Relaxed structures: Zr4In2AlGa

Biaxial strain was applied to Zr4In2AlGa in the (001) plane. Positive strain is tensile. Indices refer to the conventional cell of the ordered crystal (Cmmm). The atoms and the rest of the lattice relaxed, so that the only stress is the imposed one.

Zr4In2AlGa (Cmmm), relaxed in r2SCAN:
{"group": "Cmmm", "cell": {"a": 6.17, "b": 8.604, "c": 12.358}, "sites": [["Al", "4k", 0, 0, 0.3763], ["Ga", "4k", 0, 0, 0.1273], ["In", "4l", 0, 0.5, 0.1247], ["In", "4l", 0, 0.5, 0.3747], ["Zr", "4e", 0.25, 0.25, 0], ["Zr", "4f", 0.25, 0.25, 0.5], ["Zr", "8m", 0.25, 0.25, 0.2489]]}

Zr4In2AlGa (Cmmm), relaxed in PBEsol:
{"group": "Cmmm", "cell": {"a": 6.114, "b": 8.504, "c": 12.263}, "sites": [["Al", "4k", 0, 0, 0.1241], ["Ga", "4k", 0, 0, 0.3733], ["In", "4l", 0, 0.5, 0.1254], ["In", "4l", 0, 0.5, 0.3754], ["Zr", "4e", 0.25, 0.25, 0], ["Zr", "4f", 0.25, 0.25, 0.5], ["Zr", "8m", 0.25, 0.25, 0.2511]]}

Zr4In2AlGa (Cmmm), relaxed in r2SCAN+D3(BJ):
{"group": "Cmmm", "cell": {"a": 6.134, "b": 8.558, "c": 12.29}, "sites": [["Al", "4k", 0, 0, 0.3762], ["Ga", "4k", 0, 0, 0.1272], ["In", "4l", 0, 0.5, 0.1247], ["In", "4l", 0, 0.5, 0.3747], ["Zr", "4e", 0.25, 0.25, 0], ["Zr", "4f", 0.25, 0.25, 0.5], ["Zr", "8m", 0.25, 0.25, 0.2489]]}

Zr4In2AlGa (Cmmm), relaxed in HSE06:
{"group": "Cmmm", "cell": {"a": 6.161, "b": 8.606, "c": 12.328}, "sites": [["Al", "4k", 0, 0, 0.3761], ["Ga", "4k", 0, 0, 0.1268], ["In", "4l", 0, 0.5, 0.1247], ["In", "4l", 0, 0.5, 0.3747], ["Zr", "4e", 0.25, 0.25, 0], ["Zr", "4f", 0.25, 0.25, 0.5], ["Zr", "8m", 0.25, 0.25, 0.2489]]}

Zr4In2AlGa (Cmmm), -2% biaxial strain in the (001) plane, relaxed in r2SCAN:
{"group": "Cmmm", "cell": {"a": 6.047, "b": 8.432, "c": 12.549}, "sites": [["Al", "4k", 0, 0, 0.1237], ["Ga", "4k", 0, 0, 0.373], ["In", "4l", 0, 0.5, 0.1254], ["In", "4l", 0, 0.5, 0.3754], ["Zr", "4e", 0.25, 0.25, 0], ["Zr", "4f", 0.25, 0.25, 0.5], ["Zr", "8m", 0.25, 0.25, 0.2511]]}

Zr4In2AlGa (Cmmm), -2% biaxial strain in the (001) plane, relaxed in PBEsol:
{"group": "Cmmm", "cell": {"a": 5.991, "b": 8.334, "c": 12.475}, "sites": [["Al", "4k", 0, 0, 0.376], ["Ga", "4k", 0, 0, 0.1266], ["In", "4l", 0, 0.5, 0.1245], ["In", "4l", 0, 0.5, 0.3745], ["Zr", "4e", 0.25, 0.25, 0], ["Zr", "4f", 0.25, 0.25, 0.5], ["Zr", "8m", 0.25, 0.25, 0.2488]]}

Zr4In2AlGa (Cmmm), -2% biaxial strain in the (001) plane, relaxed in r2SCAN+D3(BJ):
{"group": "Cmmm", "cell": {"a": 6.014, "b": 8.387, "c": 12.483}, "sites": [["Al", "4k", 0, 0, 0.1237], ["Ga", "4k", 0, 0, 0.373], ["In", "4l", 0, 0.5, 0.1254], ["In", "4l", 0, 0.5, 0.3754], ["Zr", "4e", 0.25, 0.25, 0], ["Zr", "4f", 0.25, 0.25, 0.5], ["Zr", "8m", 0.25, 0.25, 0.2511]]}

Zr4In2AlGa (Cmmm), -2% biaxial strain in the (001) plane, relaxed in HSE06:
{"group": "Cmmm", "cell": {"a": 6.037, "b": 8.433, "c": 12.494}, "sites": [["Al", "4k", 0, 0, 0.1239], ["Ga", "4k", 0, 0, 0.3734], ["In", "4l", 0, 0.5, 0.1254], ["In", "4l", 0, 0.5, 0.3754], ["Zr", "4e", 0.25, 0.25, 0], ["Zr", "4f", 0.25, 0.25, 0.5], ["Zr", "8m", 0.25, 0.25, 0.2512]]}

Zr4In2AlGa (Cmmm), -1% biaxial strain in the (001) plane, relaxed in r2SCAN:
{"group": "Cmmm", "cell": {"a": 6.108, "b": 8.518, "c": 12.44}, "sites": [["Al", "4k", 0, 0, 0.1237], ["Ga", "4k", 0, 0, 0.3728], ["In", "4l", 0, 0.5, 0.1254], ["In", "4l", 0, 0.5, 0.3754], ["Zr", "4e", 0.25, 0.25, 0], ["Zr", "4f", 0.25, 0.25, 0.5], ["Zr", "8m", 0.25, 0.25, 0.2511]]}

Zr4In2AlGa (Cmmm), -1% biaxial strain in the (001) plane, relaxed in PBEsol:
{"group": "Cmmm", "cell": {"a": 6.052, "b": 8.419, "c": 12.358}, "sites": [["Al", "4k", 0, 0, 0.3759], ["Ga", "4k", 0, 0, 0.1266], ["In", "4l", 0, 0.5, 0.1246], ["In", "4l", 0, 0.5, 0.3746], ["Zr", "4e", 0.25, 0.25, 0], ["Zr", "4f", 0.25, 0.25, 0.5], ["Zr", "8m", 0.25, 0.25, 0.2489]]}

Zr4In2AlGa (Cmmm), -1% biaxial strain in the (001) plane, relaxed in r2SCAN+D3(BJ):
{"group": "Cmmm", "cell": {"a": 6.075, "b": 8.473, "c": 12.373}, "sites": [["Al", "4k", 0, 0, 0.3762], ["Ga", "4k", 0, 0, 0.1271], ["In", "4l", 0, 0.5, 0.1246], ["In", "4l", 0, 0.5, 0.3746], ["Zr", "4e", 0.25, 0.25, 0], ["Zr", "4f", 0.25, 0.25, 0.5], ["Zr", "8m", 0.25, 0.25, 0.2489]]}

Zr4In2AlGa (Cmmm), -1% biaxial strain in the (001) plane, relaxed in HSE06:
{"group": "Cmmm", "cell": {"a": 6.098, "b": 8.519, "c": 12.404}, "sites": [["Al", "4k", 0, 0, 0.1239], ["Ga", "4k", 0, 0, 0.3733], ["In", "4l", 0, 0.5, 0.1253], ["In", "4l", 0, 0.5, 0.3753], ["Zr", "4e", 0.25, 0.25, 0], ["Zr", "4f", 0.25, 0.25, 0.5], ["Zr", "8m", 0.25, 0.25, 0.2512]]}

Zr4In2AlGa (Cmmm), +1% biaxial strain in the (001) plane, relaxed in r2SCAN:
{"group": "Cmmm", "cell": {"a": 6.232, "b": 8.69, "c": 12.285}, "sites": [["Al", "4k", 0, 0, 0.1238], ["Ga", "4k", 0, 0, 0.3727], ["In", "4l", 0, 0.5, 0.1253], ["In", "4l", 0, 0.5, 0.3753], ["Zr", "4e", 0.25, 0.25, 0], ["Zr", "4f", 0.25, 0.25, 0.5], ["Zr", "8m", 0.25, 0.25, 0.251]]}

Zr4In2AlGa (Cmmm), +1% biaxial strain in the (001) plane, relaxed in PBEsol:
{"group": "Cmmm", "cell": {"a": 6.175, "b": 8.589, "c": 12.183}, "sites": [["Al", "4k", 0, 0, 0.3759], ["Ga", "4k", 0, 0, 0.1267], ["In", "4l", 0, 0.5, 0.1246], ["In", "4l", 0, 0.5, 0.3747], ["Zr", "4e", 0.25, 0.25, 0], ["Zr", "4f", 0.25, 0.25, 0.5], ["Zr", "8m", 0.25, 0.25, 0.249]]}

Zr4In2AlGa (Cmmm), +1% biaxial strain in the (001) plane, relaxed in r2SCAN+D3(BJ):
{"group": "Cmmm", "cell": {"a": 6.198, "b": 8.644, "c": 12.216}, "sites": [["Al", "4k", 0, 0, 0.1239], ["Ga", "4k", 0, 0, 0.3728], ["In", "4l", 0, 0.5, 0.1253], ["In", "4l", 0, 0.5, 0.3753], ["Zr", "4e", 0.25, 0.25, 0], ["Zr", "4f", 0.25, 0.25, 0.5], ["Zr", "8m", 0.25, 0.25, 0.251]]}

Zr4In2AlGa (Cmmm), +1% biaxial strain in the (001) plane, relaxed in HSE06:
{"group": "Cmmm", "cell": {"a": 6.222, "b": 8.691, "c": 12.26}, "sites": [["Al", "4k", 0, 0, 0.376], ["Ga", "4k", 0, 0, 0.1268], ["In", "4l", 0, 0.5, 0.1248], ["In", "4l", 0, 0.5, 0.3748], ["Zr", "4e", 0.25, 0.25, 0], ["Zr", "4f", 0.25, 0.25, 0.5], ["Zr", "8m", 0.25, 0.25, 0.249]]}

Zr4In2AlGa (Cmmm), +2% biaxial strain in the (001) plane, relaxed in r2SCAN:
{"group": "Cmmm", "cell": {"a": 6.294, "b": 8.776, "c": 12.214}, "sites": [["Al", "4k", 0, 0, 0.3762], ["Ga", "4k", 0, 0, 0.1274], ["In", "4l", 0, 0.5, 0.1247], ["In", "4l", 0, 0.5, 0.3748], ["Zr", "4e", 0.25, 0.25, 0], ["Zr", "4f", 0.25, 0.25, 0.5], ["Zr", "8m", 0.25, 0.25, 0.2491]]}

Zr4In2AlGa (Cmmm), +2% biaxial strain in the (001) plane, relaxed in PBEsol:
{"group": "Cmmm", "cell": {"a": 6.236, "b": 8.674, "c": 12.106}, "sites": [["Al", "4k", 0, 0, 0.3758], ["Ga", "4k", 0, 0, 0.1268], ["In", "4l", 0, 0.5, 0.1247], ["In", "4l", 0, 0.5, 0.3747], ["Zr", "4e", 0.25, 0.25, 0], ["Zr", "4f", 0.25, 0.25, 0.5], ["Zr", "8m", 0.25, 0.25, 0.2491]]}

Zr4In2AlGa (Cmmm), +2% biaxial strain in the (001) plane, relaxed in r2SCAN+D3(BJ):
{"group": "Cmmm", "cell": {"a": 6.259, "b": 8.73, "c": 12.145}, "sites": [["Al", "4k", 0, 0, 0.3761], ["Ga", "4k", 0, 0, 0.1273], ["In", "4l", 0, 0.5, 0.1247], ["In", "4l", 0, 0.5, 0.3748], ["Zr", "4e", 0.25, 0.25, 0], ["Zr", "4f", 0.25, 0.25, 0.5], ["Zr", "8m", 0.25, 0.25, 0.249]]}

Zr4In2AlGa (Cmmm), +2% biaxial strain in the (001) plane, relaxed in HSE06:
{"group": "Cmmm", "cell": {"a": 6.283, "b": 8.777, "c": 12.196}, "sites": [["Al", "4k", 0, 0, 0.376], ["Ga", "4k", 0, 0, 0.1269], ["In", "4l", 0, 0.5, 0.1248], ["In", "4l", 0, 0.5, 0.3748], ["Zr", "4e", 0.25, 0.25, 0], ["Zr", "4f", 0.25, 0.25, 0.5], ["Zr", "8m", 0.25, 0.25, 0.249]]}

Zr4In2AlGa (Cmmm), +2% biaxial strain in the (001) plane, other dimensions held, relaxed in r2SCAN:
{"group": "Cmmm", "cell": {"a": 6.294, "b": 8.776, "c": 12.357}, "sites": [["Al", "4k", 0, 0, 0.3763], ["Ga", "4k", 0, 0, 0.1275], ["In", "4l", 0, 0.5, 0.1247], ["In", "4l", 0, 0.5, 0.3748], ["Zr", "4e", 0.25, 0.25, 0], ["Zr", "4f", 0.25, 0.25, 0.5], ["Zr", "8m", 0.25, 0.25, 0.249]]}

Zr4In2AlGa (Cmmm), +2% biaxial strain in the (001) plane, other dimensions held, relaxed in PBEsol:
{"group": "Cmmm", "cell": {"a": 6.236, "b": 8.674, "c": 12.264}, "sites": [["Al", "4k", 0, 0, 0.3759], ["Ga", "4k", 0, 0, 0.1268], ["In", "4l", 0, 0.5, 0.1247], ["In", "4l", 0, 0.5, 0.3747], ["Zr", "4e", 0.25, 0.25, 0], ["Zr", "4f", 0.25, 0.25, 0.5], ["Zr", "8m", 0.25, 0.25, 0.249]]}

Zr4In2AlGa (Cmmm), +2% biaxial strain in the (001) plane, other dimensions held, relaxed in r2SCAN+D3(BJ):
{"group": "Cmmm", "cell": {"a": 6.259, "b": 8.73, "c": 12.285}, "sites": [["Al", "4k", 0, 0, 0.3762], ["Ga", "4k", 0, 0, 0.1274], ["In", "4l", 0, 0.5, 0.1247], ["In", "4l", 0, 0.5, 0.3748], ["Zr", "4e", 0.25, 0.25, 0], ["Zr", "4f", 0.25, 0.25, 0.5], ["Zr", "8m", 0.25, 0.25, 0.249]]}

Zr4In2AlGa (Cmmm), +2% biaxial strain in the (001) plane, other dimensions held, relaxed in HSE06:
{"group": "Cmmm", "cell": {"a": 6.283, "b": 8.777, "c": 12.328}, "sites": [["Al", "4k", 0, 0, 0.3761], ["Ga", "4k", 0, 0, 0.127], ["In", "4l", 0, 0.5, 0.1248], ["In", "4l", 0, 0.5, 0.3748], ["Zr", "4e", 0.25, 0.25, 0], ["Zr", "4f", 0.25, 0.25, 0.5], ["Zr", "8m", 0.25, 0.25, 0.249]]}
